Tetragonal TiPtAuLi from first principles

This crystal was built from TiPtAuCu (I-4m2) by replacing Cu by Li.

How was it computed?
r2SCAN: meta-GGA DFT (our DFT code), gave the structure
HSE06: hybrid DFT (our DFT code), relaxed for itself

Computing times, on virtual CPUs of a shared AMD EPYC server
Method | k-points | One run
r2SCAN (our DFT code) | 13×13×13 | 78 s on 1 CPU
MS2 (GPAW) | 13×13×13 | not given
HSE06 (our DFT code) | 11×11×11 | 42 s on 8 CPUs
One run is the wall time to compute the 4-atom cell from scratch, at fixed geometry with those k-points, plus any analysis of its bands, orbitals and charges, which differs between methods.

The cell's proportions changed by 40% as it relaxed. To within 0.02 Å, the relaxed crystal has the higher symmetry F-43m. In a test of crystals so near a higher symmetry, about one in twenty had stopped over 1 meV per atom short of its minimum. The plasma energy is the unscreened one, from the bands' slopes on the Fermi surface, which was sampled on a fine grid of its own, and not on the k-mesh. It is not the plasmon's energy, which is shifted by transitions between bands. Among metals that have been measured, Drude fits to optical data mostly come within 10% of such values for simple and noble metals. They are up to about 40% lower for transition metals and their compounds, and lower still for strongly correlated ones. The mean over directions is a root mean square. Spin-orbit coupling can matter with Au and Pt: in tests on metals with 5d elements, it lowered the plasma energy by 5% typically and 17% at most. The product ρλ of resistivity and mean free path follows from the Fermi surface alone, which was sampled on a fine grid of its own, and not on the k-mesh. It assumes one mean free path λ for all electrons, and gives neither ρ nor λ by itself. The smaller it is, the less resistivity a thin film's or wire's surfaces add. As a guide to real films it is rough: among metals that have been measured, fits to resistivity against thickness match it for some, and are larger for most, at times tenfold. The mean over directions is a harmonic one. Spin-orbit coupling can matter with Au and Pt: in tests on W and Pt, it raised ρλ by 10 to 25%. HSE06 tends to make a metal's bands too wide and its moments too large, so a GGA is often nearer to measurement.

Where are the atoms?
The crystal is tetragonal (I-4m2). Its primitive cell in JSON:
{"lattice_angstrom": [[-2.2027, 2.2027, 3.1144], [2.2027, -2.2027, 3.1144], [2.2027, 2.2027, -3.1144]], "species": ["Ti", "Li", "Pt", "Au"], "fractional": [[0.0, 0.0, 0.0], [0.5, 0.5, 0.0], [0.25, 0.75, 0.5], [0.75, 0.25, 0.5]]}

What is known of its stability?
At 0 K, r2SCAN finds no imaginary vibration at the zone centre, though PBEsol in our DFT code finds an imaginary vibration in a supercell of 256 atoms, which may only come from too few k-points.

What does the calculation predict?
Formation energy (eV/atom): r2SCAN gives −0.654, HSE06 gives −0.629
Volume per atom (Å³): r2SCAN gives 15.11, HSE06 gives 15.04
Drude plasma energy (mean over directions), in eV: r2SCAN gives 5.69
Resistivity times mean free path, ρλ (mean over directions), in 10⁻¹⁶ Ω m²: r2SCAN gives 8.4

It has no band gap in r2SCAN. It has none in HSE06 either.